Computed properties of NbRhCoAg (Pmmm)

NbRhCoAg was modelled from NbRuCoAg (Pmmm; itself made from NbRu3 by substitution) by replacing Ru by Rh.

Method
The geometry is from PBEsol (GPAW, 650 eV cutoff) under symmetry constraints. Values from the machine-learned potential MACE-MPA-0 follow a separate relaxation.

Computing times, on virtual CPUs of a shared Intel Xeon server
Method | k-points | One run
PBEsol (GPAW) | 10×10×11 | 1.7 min on 4 CPUs
MACE-MPA-0 | n/a | under 1 s on 1 CPU
One run is the wall time to compute the 4-atom cell from scratch, at fixed geometry with those k-points, plus any analysis of its bands, orbitals and charges, which differs between methods.

A machine-learned potential finds that this structure, once disturbed, distorts and gains at least 6 meV per atom. The properties listed below are for a state with no moment on Co. The Fermi velocity is from interpolated bands, which at times puts it 10 to 20% too low. The density of states is a broadened average over interpolated bands, and can be 20% or more from the value at the Fermi level itself.

Properties
Property | PBEsol | MACE-MPA-0
Formation energy (eV/atom) | −0.049 | 0.033
Volume per atom (Å³) | 14.14 | 14.79
Bulk modulus (GPa) | n/a | 190
Density of states at E_F (states/eV per atom) | 0.25 | n/a
Mean Fermi velocity (10⁵ m/s) | 3.7 | n/a

It has no band gap in PBEsol, and the states at the Fermi level are mainly Co d and Nb d.

Stability
At 0 K, MACE-MPA-0 finds it unstable, with imaginary vibration in a supercell of 32 atoms (down to 45i cm⁻¹).

Structure
The crystal is orthorhombic (Pmmm). Its primitive cell in fractional coordinates:
a, b, c = 4.001, 3.983, 3.55 Å; α, β, γ = 90°, 90°, 90°
Co 0.5 0 0.5
Nb 0 0 0
Rh 0 0.5 0.5
Ag 0.5 0.5 0